Relaxed structures: Sb2Se2Te

Sheets with different numbers of (0001) layers were taken from layered Sb2Se2Te, stacked as in the bulk. Indices refer to the conventional cell of the ordered crystal (R-3m). Each sheet stands free in vacuum, and its atoms and in-plane lattice relaxed.

A sheet of Sb2Se2Te (R-3m), 3 layers, relaxed in r2SCAN+D4 (VASP):
15
Lattice="4.1122 0 0 -2.0561 3.5612 0 0 0 39.1553" pbc="T T F"
Se 0 2.374 6.107
Sb 2.056 1.187 7.598
Te 0 0 9.666
Sb 0 2.374 11.728
Se 2.056 1.187 13.231
Se 0 0 16.015
Sb 0 2.374 17.514
Te 2.056 1.187 19.578
Sb 0 0 21.641
Se 0 2.374 23.14
Se 2.056 1.187 25.924
Sb 0 0 27.428
Te 0 2.374 29.489
Sb 2.056 1.187 31.557
Se 0 0 33.048
